Tetragonal LiAgGa2Se4 from first principles

LiAgGa2Se4 was modelled from AgGaSe2 (I-42d) by replacing 50% of the Ag by Li in an ordered pattern.

Method
We optimised the atoms and lattice with plane-wave r2SCAN, keeping the symmetry. For comparison we relaxed it with the hybrid HSE06 and PBEsol.

Computing times, on virtual CPUs of a shared AMD EPYC server
Method | k-points | One run
r2SCAN | 6×6×6 | 89 s on 1 CPU
PBEsol | 6×6×6 | 50 s on 1 CPU
r2SCAN+D3(BJ) | 6×6×6 | 58 s on 1 CPU
HISS | 3×3×3 | 97 s on 1 CPU
HSE06 | 3×3×3 | 84 s on 1 CPU
One run is the wall time to compute the 8-atom cell from scratch, at fixed geometry with those k-points, plus any analysis of its bands, orbitals and charges, which differs between methods. Semilocal runs correct the energies, forces and stresses of HISS and HSE06 for a coarse k-mesh, and a single run's time leaves them out.

The HSE06 k-mesh is coarse, which can put its gap about 0.05 eV off.

Structure
The crystal is tetragonal, I-4 (No. 82), with a = 5.950 Å, c = 10.902 Å. Its sites are Ga 2d (1/2, 0, 1/4), 2b (0, 0, 1/2); Se 8g (0.243, 0.224, 0.3711); Li 2c (0, 1/2, 1/4); Ag 2a (0, 0, 0).

Properties
Band gap (eV): r2SCAN gives 1.78, HSE06 gives 2.30, PBEsol gives 1.22
Formation energy (eV/atom): r2SCAN gives −0.802, HSE06 gives −0.814, PBEsol gives −0.651
Volume per atom (Å³): r2SCAN gives 24.12, HSE06 gives 24.28, PBEsol gives 23.62
Mean static permittivity: r2SCAN gives 9.1
Bulk modulus (GPa): HSE06 gives 46, PBEsol gives 48

In r2SCAN the gap is direct; the valence edge is mainly Se p.

Experiment
The measured lattice constant a is 5.927 Å (Jomaa, 2023; on samples of about this composition whose sites are disordered), while r2SCAN gives 5.950 Å for the parent's cell size. The measured lattice constant c is 10.789 Å (Jomaa, 2023; on samples of about this composition whose sites are disordered), while r2SCAN gives 10.902 Å for the parent's cell size. The measured band gap is 2.2 eV (Yelisseyev et al., 2021; one of 2 reports; on samples of about this composition whose sites are disordered), while HSE06 gives 2.30 eV.

Stability
At 0 K, r2SCAN finds no imaginary vibration at the zone centre.